Monoclinic Zn2Pd3PtSi4 from first principles

Zn2Pd3PtSi4 was modelled from MgPt2Si2 (C2/m) by replacing Mg by Zn, then replacing 75% of the Pt by Pd in an ordered pattern.

We optimised the atoms and lattice with plane-wave r2SCAN, keeping the symmetry. For comparison we relaxed it with PBEsol and the machine-learned potential PET-OMat-S.

Computing times, on virtual CPUs of a shared AMD EPYC server
Method | k-points | One run
r2SCAN | 6×6×6 | 2.4 min on 1 CPU
PBEsol | 6×6×6 | 92 s on 1 CPU
r2SCAN+SOC | 6×6×6 | 2.8 min on 2 CPUs
PET-OMat-S | n/a | under 1 s on 1 CPU
One run is the wall time to compute the 10-atom cell from scratch, at fixed geometry with those k-points, plus any analysis of its bands, orbitals and charges, which differs between methods.

The density of states is a broadened average over interpolated bands, and can be 20% or more from the value at the Fermi level itself.

The crystal is monoclinic (C2). Its primitive cell in POSCAR format:
Zn2Pd3PtSi4
1.0
-5.4838 0 -0.4374
1.0812 -3.4472 4.3199
1.0812 3.4472 4.3199
Zn Si Pd Pt
2 4 3 1
Direct
0.9923 0.0049 0.998
0.5077 0.502 0.4951
0.9799 0.3591 0.3581
0.4774 0.8606 0.865
0.5201 0.1419 0.1409
0.0226 0.635 0.6394
0.75 0.5502 0.9498
0.25 0.0439 0.4561
0.75 0.9517 0.5483
0.25 0.4505 0.0495

Property | Method and value
Formation energy (eV/atom) | r2SCAN gives −0.409, PBEsol gives −0.445, PET-OMat-S gives −0.412
Volume per atom (Å³) | r2SCAN gives 16.01, PBEsol gives 15.78, PET-OMat-S gives 16.36
Bulk modulus (GPa) | PBEsol gives 140, PET-OMat-S gives 122
Density of states within 0.4 eV of E_F (states/eV per atom) | r2SCAN gives 0.28, PBEsol gives 0.30
Shear modulus (GPa) | PBEsol gives 49, PET-OMat-S gives 44

It has no band gap in r2SCAN.

At 0 K, r2SCAN finds no imaginary vibration at the zone centre. Its r2SCAN energy of mixing from ZnPt2Si2 and ZnPd2Si2 in the C2/m structure is −4 meV/atom.